Relaxed structures: V2O3

In V2O3, one V atom in 16 was replaced by Zr, Hf or Pb. All runs used one cell of 40 atoms, in which the atoms and the lattice relaxed.

V2O3 (R-3c), spin-polarized, relaxed in HSE06:
{"group": "R-3c", "cell": {"a": 5.032, "c": 13.83}, "sites": [["O", "18e", 0, 0.3037, 0.25], ["V", "12c", 0, 0, 0.1491]]}

V2O3 (R-3c), spin-polarized, relaxed in HSEsol:
{"group": "R-3c", "cell": {"a": 4.984, "c": 13.748}, "sites": [["O", "18e", 0, 0.3038, 0.25], ["V", "12c", 0, 0, 0.1495]]}

Zr substituting for V in V2O3 (R-3c), 1 in 16, spin-polarized, relaxed in r2SCAN:
{"group": "R3", "cell": {"a": 10.043, "c": 14.04}, "sites": [["O", "9b", 0, 0.1545, 0.747], ["O", "9b", 0.0022, 0.6559, 0.749], ["O", "9b", 0.0089, 0.1737, 0.0843], ["O", "9b", 0.0122, 0.3358, 0.5827], ["O", "9b", 0.0125, 0.8325, 0.5806], ["O", "9b", 0.1569, 0.4778, 0.0858], ["O", "9b", 0.1577, 0.1541, 0.2518], ["O", "9b", 0.1698, 0.677, 0.5819], ["V", "3a", 0, 0, 0.1519], ["V", "3a", 0, 0, 0.6495], ["V", "3a", 0, 0, 0.8439], ["V", "9b", 0.0054, 0.5041, 0.849], ["V", "9b", 0.0091, 0.502, 0.6529], ["V", "9b", 0.1671, 0.3351, 0.6799], ["V", "9b", 0.1688, 0.8267, 0.4871], ["Zr", "3a", 0, 0, 0.3588]]}

Zr substituting for V in V2O3 (R-3c), 1 in 16, spin-polarized, relaxed in PBEsol (doubtful):
{"group": "R3", "cell": {"a": 9.662, "c": 14.26}, "sites": [["O", "9b", 0.0009, 0.1615, 0.997], ["O", "9b", 0.002, 0.6613, 0.9996], ["O", "9b", 0.0046, 0.8301, 0.8316], ["O", "9b", 0.0051, 0.3344, 0.8328], ["O", "9b", 0.1544, 0.4781, 0.3369], ["O", "9b", 0.1656, 0.0006, 0.3341], ["O", "9b", 0.1679, 0.1626, 0.1653], ["O", "9b", 0.1699, 0.1582, 0.5011], ["V", "3a", 0, 0, 0.0856], ["V", "3a", 0, 0, 0.4101], ["V", "3a", 0, 0, 0.9055], ["V", "9b", 0.0006, 0.5012, 0.5887], ["V", "9b", 0.0123, 0.5082, 0.0921], ["V", "9b", 0.0159, 0.5058, 0.91], ["V", "9b", 0.1688, 0.8271, 0.7433], ["Zr", "3a", 0, 0, 0.6018]]}

Zr substituting for V in V2O3 (R-3c), 1 in 16, spin-polarized, relaxed in r2SCAN+rVV10:
{"group": "R3", "cell": {"a": 10.018, "c": 14.004}, "sites": [["O", "9b", 0.0002, 0.1548, 0.9968], ["O", "9b", 0.0021, 0.6564, 0.9989], ["O", "9b", 0.0084, 0.1733, 0.3344], ["O", "9b", 0.0121, 0.3358, 0.8327], ["O", "9b", 0.0122, 0.8325, 0.8303], ["O", "9b", 0.1563, 0.4772, 0.3358], ["O", "9b", 0.1581, 0.1541, 0.5021], ["O", "9b", 0.1699, 0.6767, 0.8319], ["V", "3a", 0, 0, 0.0936], ["V", "3a", 0, 0, 0.4024], ["V", "3a", 0, 0, 0.8992], ["V", "9b", 0.006, 0.5045, 0.099], ["V", "9b", 0.0095, 0.5023, 0.9031], ["V", "9b", 0.1672, 0.3352, 0.9298], ["V", "9b", 0.1689, 0.8268, 0.737], ["Zr", "3a", 0, 0, 0.6094]]}

Zr substituting for V in V2O3 (R-3c), 1 in 16, spin-polarized, relaxed in HSE06:
{"group": "R3", "cell": {"a": 10.139, "c": 13.883}, "sites": [["O", "9b", 0.0114, 0.1781, 0.0824], ["O", "9b", 0.0128, 0.3346, 0.5843], ["O", "9b", 0.0159, 0.8318, 0.5818], ["O", "9b", 0.0193, 0.6842, 0.0828], ["O", "9b", 0.1527, 0.1518, 0.2482], ["O", "9b", 0.1573, 0.0007, 0.7495], ["O", "9b", 0.1608, 0.4788, 0.0845], ["O", "9b", 0.1652, 0.6814, 0.5837], ["V", "3a", 0, 0, 0.1448], ["V", "3a", 0, 0, 0.6551], ["V", "3a", 0, 0, 0.8446], ["V", "9b", 0.0006, 0.5007, 0.3505], ["V", "9b", 0.0027, 0.5019, 0.8513], ["V", "9b", 0.0067, 0.5035, 0.6483], ["V", "9b", 0.1684, 0.831, 0.4859], ["Zr", "3a", 0, 0, 0.3565]]}

Zr substituting for V in V2O3 (R-3c), 1 in 16, spin-polarized, relaxed in HSEsol:
{"group": "R3", "cell": {"a": 10.041, "c": 13.799}, "sites": [["O", "9b", 0.0104, 0.1775, 0.0821], ["O", "9b", 0.0124, 0.3342, 0.5845], ["O", "9b", 0.0157, 0.8319, 0.5818], ["O", "9b", 0.0198, 0.6838, 0.0828], ["O", "9b", 0.153, 0.152, 0.2477], ["O", "9b", 0.1568, 0.0003, 0.7502], ["O", "9b", 0.16, 0.4779, 0.0843], ["O", "9b", 0.1654, 0.681, 0.5836], ["V", "3a", 0, 0, 0.1453], ["V", "3a", 0, 0, 0.6553], ["V", "3a", 0, 0, 0.8447], ["V", "9b", 0.0014, 0.5014, 0.3501], ["V", "9b", 0.0034, 0.502, 0.8507], ["V", "9b", 0.0068, 0.5035, 0.6487], ["V", "9b", 0.1683, 0.8312, 0.4864], ["Zr", "3a", 0, 0, 0.3564]]}

Hf substituting for V in V2O3 (R-3c), 1 in 16, spin-polarized, relaxed in r2SCAN:
{"group": "R3", "cell": {"a": 10.037, "c": 14.044}, "sites": [["Hf", "3a", 0, 0, 0.3569], ["O", "9b", 0.0025, 0.6563, 0.7491], ["O", "9b", 0.0092, 0.1743, 0.0844], ["O", "9b", 0.0123, 0.3356, 0.5827], ["O", "9b", 0.0124, 0.8325, 0.581], ["O", "9b", 0.1549, 0.0003, 0.7472], ["O", "9b", 0.157, 0.154, 0.2522], ["O", "9b", 0.1592, 0.48, 0.0856], ["O", "9b", 0.1698, 0.6771, 0.582], ["V", "3a", 0, 0, 0.1512], ["V", "3a", 0, 0, 0.6496], ["V", "3a", 0, 0, 0.844], ["V", "9b", 0.0045, 0.5038, 0.8489], ["V", "9b", 0.009, 0.502, 0.6529], ["V", "9b", 0.1669, 0.335, 0.6799], ["V", "9b", 0.1682, 0.8269, 0.487]]}

Hf substituting for V in V2O3 (R-3c), 1 in 16, spin-polarized, relaxed in PBEsol (doubtful):
{"group": "R3", "cell": {"a": 9.657, "c": 14.26}, "sites": [["Hf", "3a", 0, 0, 0.352], ["O", "9b", 0.0006, 0.1616, 0.7468], ["O", "9b", 0.0027, 0.6618, 0.7498], ["O", "9b", 0.0043, 0.8299, 0.5816], ["O", "9b", 0.0051, 0.3344, 0.5825], ["O", "9b", 0.1559, 0.4796, 0.0865], ["O", "9b", 0.1657, 0.0004, 0.084], ["O", "9b", 0.1679, 0.1626, 0.9152], ["O", "9b", 0.1684, 0.1573, 0.2522], ["V", "3a", 0, 0, 0.1597], ["V", "3a", 0, 0, 0.6555], ["V", "3a", 0, 0, 0.8353], ["V", "9b", 0.0007, 0.501, 0.3386], ["V", "9b", 0.012, 0.5084, 0.8421], ["V", "9b", 0.0166, 0.5061, 0.6599], ["V", "9b", 0.1685, 0.827, 0.4932]]}

Hf substituting for V in V2O3 (R-3c), 1 in 16, spin-polarized, relaxed in r2SCAN+rVV10:
{"group": "R3", "cell": {"a": 10.011, "c": 14.008}, "sites": [["Hf", "3a", 0, 0, 0.3572], ["O", "9b", 0.0023, 0.6566, 0.749], ["O", "9b", 0.0087, 0.1739, 0.0845], ["O", "9b", 0.012, 0.3354, 0.5827], ["O", "9b", 0.0121, 0.8325, 0.5809], ["O", "9b", 0.1551, 0.0002, 0.7471], ["O", "9b", 0.1574, 0.1539, 0.2524], ["O", "9b", 0.1588, 0.4796, 0.0857], ["O", "9b", 0.1699, 0.6769, 0.582], ["V", "3a", 0, 0, 0.1516], ["V", "3a", 0, 0, 0.6496], ["V", "3a", 0, 0, 0.8438], ["V", "9b", 0.0048, 0.5042, 0.8488], ["V", "9b", 0.0092, 0.5021, 0.6531], ["V", "9b", 0.167, 0.335, 0.6797], ["V", "9b", 0.1683, 0.8269, 0.487]]}

Pb substituting for V in V2O3 (R-3c), 1 in 16, spin-polarized, relaxed in r2SCAN:
{"group": "R3", "cell": {"a": 10.131, "c": 13.914}, "sites": [["O", "9b", 0.0023, 0.1628, 0.3331], ["O", "9b", 0.0054, 0.1546, 0.9961], ["O", "9b", 0.0108, 0.832, 0.8255], ["O", "9b", 0.0144, 0.3377, 0.8366], ["O", "9b", 0.0175, 0.6793, 0.3324], ["O", "9b", 0.1256, 0.4417, 0.3379], ["O", "9b", 0.1666, 0.6754, 0.8304], ["O", "9b", 0.1685, 0.1596, 0.4948], ["Pb", "3a", 0, 0, 0.6335], ["V", "3a", 0, 0, 0.0917], ["V", "3a", 0, 0, 0.4047], ["V", "3a", 0, 0, 0.8967], ["V", "9b", 0.0116, 0.5066, 0.9023], ["V", "9b", 0.016, 0.505, 0.102], ["V", "9b", 0.161, 0.8261, 0.9302], ["V", "9b", 0.1683, 0.3447, 0.7366]]}

Pb substituting for V in V2O3 (R-3c), 1 in 16, spin-polarized, relaxed in PBEsol (doubtful):
{"group": "R3", "cell": {"a": 9.86, "c": 13.917}, "sites": [["O", "9b", 0.0067, 0.6714, 0.3351], ["O", "9b", 0.0086, 0.8295, 0.8248], ["O", "9b", 0.0097, 0.1605, 0.9913], ["O", "9b", 0.0133, 0.3393, 0.831], ["O", "9b", 0.1156, 0.4395, 0.3361], ["O", "9b", 0.1593, 0.0031, 0.3367], ["O", "9b", 0.1598, 0.1582, 0.1659], ["O", "9b", 0.173, 0.1574, 0.5025], ["Pb", "3a", 0, 0, 0.6404], ["V", "3a", 0, 0, 0.0829], ["V", "3a", 0, 0, 0.4177], ["V", "3a", 0, 0, 0.8957], ["V", "9b", 0.0189, 0.5073, 0.9092], ["V", "9b", 0.0192, 0.5114, 0.0958], ["V", "9b", 0.1678, 0.8234, 0.9222], ["V", "9b", 0.1749, 0.3568, 0.7371]]}

Pb substituting for V in V2O3 (R-3c), 1 in 16, spin-polarized, relaxed in r2SCAN+rVV10:
{"group": "R3", "cell": {"a": 10.111, "c": 13.859}, "sites": [["O", "9b", 0.0022, 0.1625, 0.3332], ["O", "9b", 0.0053, 0.1545, 0.9957], ["O", "9b", 0.0108, 0.8322, 0.8252], ["O", "9b", 0.0146, 0.3379, 0.8363], ["O", "9b", 0.0172, 0.6792, 0.3325], ["O", "9b", 0.1251, 0.4414, 0.3374], ["O", "9b", 0.167, 0.6752, 0.8303], ["O", "9b", 0.1687, 0.1592, 0.4955], ["Pb", "3a", 0, 0, 0.6349], ["V", "3a", 0, 0, 0.0916], ["V", "3a", 0, 0, 0.4055], ["V", "3a", 0, 0, 0.8962], ["V", "9b", 0.0116, 0.5065, 0.9024], ["V", "9b", 0.0161, 0.5051, 0.1021], ["V", "9b", 0.1612, 0.8262, 0.9302], ["V", "9b", 0.1687, 0.3448, 0.7364]]}

Pb substituting for V in V2O3 (R-3c), 1 in 16, spin-polarized, relaxed in HSE06:
{"group": "R3", "cell": {"a": 10.206, "c": 13.827}, "sites": [["O", "9b", 0.0022, 0.1504, 0], ["O", "9b", 0.009, 0.1727, 0.3325], ["O", "9b", 0.0154, 0.8353, 0.8299], ["O", "9b", 0.0174, 0.6787, 0.3312], ["O", "9b", 0.0199, 0.3359, 0.8346], ["O", "9b", 0.1371, 0.4518, 0.335], ["O", "9b", 0.1636, 0.1571, 0.4935], ["O", "9b", 0.1683, 0.6814, 0.8332], ["Pb", "3a", 0, 0, 0.6224], ["V", "3a", 0, 0, 0.1], ["V", "3a", 0, 0, 0.401], ["V", "3a", 0, 0, 0.8978], ["V", "9b", 0.0052, 0.5029, 0.102], ["V", "9b", 0.0095, 0.5025, 0.8979], ["V", "9b", 0.1648, 0.8305, 0.9359], ["V", "9b", 0.1694, 0.3409, 0.7339]]}

Pb substituting for V in V2O3 (R-3c), 1 in 16, spin-polarized, relaxed in HSEsol:
{"group": "R3", "cell": {"a": 10.119, "c": 13.708}, "sites": [["O", "9b", 0.0015, 0.1501, 0], ["O", "9b", 0.0077, 0.1718, 0.3328], ["O", "9b", 0.0162, 0.8355, 0.8298], ["O", "9b", 0.0177, 0.6791, 0.3311], ["O", "9b", 0.0197, 0.3351, 0.8344], ["O", "9b", 0.1363, 0.4505, 0.3344], ["O", "9b", 0.1639, 0.1572, 0.4939], ["O", "9b", 0.1679, 0.6802, 0.8332], ["Pb", "3a", 0, 0, 0.6238], ["V", "3a", 0, 0, 0.0997], ["V", "3a", 0, 0, 0.4023], ["V", "3a", 0, 0, 0.8979], ["V", "9b", 0.006, 0.5033, 0.1017], ["V", "9b", 0.0101, 0.5022, 0.8982], ["V", "9b", 0.1647, 0.8299, 0.9353], ["V", "9b", 0.1694, 0.3413, 0.7339]]}
